Computed properties of BaZrSi2O7 (C2)

BaZrSi2O7 was derived from SrZrGe2O7 (C2) by replacing Ge by Si, then replacing Sr by Ba.

How was it computed?
Structure relaxed by r2SCAN in our DFT code. Also run on that structure: the hybrid HSE06 (our DFT code). Relaxed separately: PBEsol (our DFT code) and the machine-learned potential MACE-MPA-0.

Computing times, on virtual CPUs of a shared Intel Xeon server
Method | k-points | One run
r2SCAN (our DFT code) | 4×4×5 | 1.7 min on 1 CPU
PBEsol (our DFT code) | 4×4×5 | 79 s on 1 CPU
r2SCAN+D3(BJ) (our DFT code) | 4×4×5 | 50 s on 1 CPU
MGGAC (VASP) | 4×4×5 | not given
HSE06 (our DFT code) | 3×3×3 | 91 s on 1 CPU
PBE0 (Quantum ESPRESSO) | 3×3×3 | not given
HSE06+BSE (VASP) | 4×4×5 | not given
MACE-MPA-0 | n/a | 1.3 s on 1 CPU
One run is the wall time to compute the 11-atom cell from scratch, at fixed geometry with those k-points, plus any analysis of its bands, orbitals and charges, which differs between methods. The time of a method with +BSE in its name includes its semilocal bands and screening, but not the run whose gap it borrows.

Where are the atoms?
The crystal is monoclinic (C2). Its primitive cell in fractional coordinates:
a, b, c = 5.703, 5.703, 4.717 Å; α, β, γ = 95.56°, 95.56°, 101.83°
O 0.7949 0.2051 0.5
O 0.376 0.9197 0.2742
O 0.0803 0.624 0.7258
O 0.7333 0.5948 0.2532
O 0.4052 0.2667 0.7468
O 0.5649 0.859 0.7725
O 0.141 0.435 0.2275
Si 0.9341 0.4791 0.4309
Si 0.5209 0.0659 0.5691
Ba 0.9983 0.0017 0
Zr 0.4048 0.5952 0

Ba has 4 O at 2.53 to 2.55 Å; Zr has 6 O at 2.05 to 2.20 Å; Si has 4 O at 1.61 to 1.68 Å.

What is known of its stability?
At 0 K, r2SCAN finds no imaginary vibration at the zone centre.

What does the calculation predict?
Band gap (eV): r2SCAN gives 4.90, HSE06 gives 6.09, PBEsol gives 4.43
Formation energy (eV/atom): r2SCAN gives −3.270, PBEsol gives −3.085, MACE-MPA-0 gives −3.152
Volume per atom (Å³): r2SCAN gives 13.49, PBEsol gives 13.40, MACE-MPA-0 gives 14.01
Mean static permittivity: r2SCAN gives 13.3, PBEsol gives 13.6
Bulk modulus (GPa): PBEsol gives 129, MACE-MPA-0 gives 131
Harmonic-mean electron mass (m_e): r2SCAN gives 2.493, PBEsol gives 2.335

In r2SCAN the gap is indirect; the valence edge is mainly O p; the conduction edge is mainly Zr d. Excitons were added by the Bethe-Salpeter equation (HSE06+BSE, in VASP), on PBEsol bands moved rigidly to the gap of HSE06. In tests, such excitons' binding energies lay up to 35% above those of published calculations. The ions are held still. In a polar crystal their screening weakens the real binding, at times severalfold if it is well under 1 eV. The equation's k-mesh and limited bands can put its refractive index 5% off, or 10% near the absorption edge. HSE06's gap is often 1 to 3 eV too narrow in a wide-gap crystal, and about 1 eV in a thin film, which puts the excitons too low by as much, and an index up to 15% too high. In HSE06+BSE, the lowest direct exciton's binding energy is 1.39 eV, the lowest bright exciton's energy is 5.10 eV and the mean refractive index at 589 nm is 1.93. The binding energy counts from the smallest direct gap, and that exciton is dark or weak.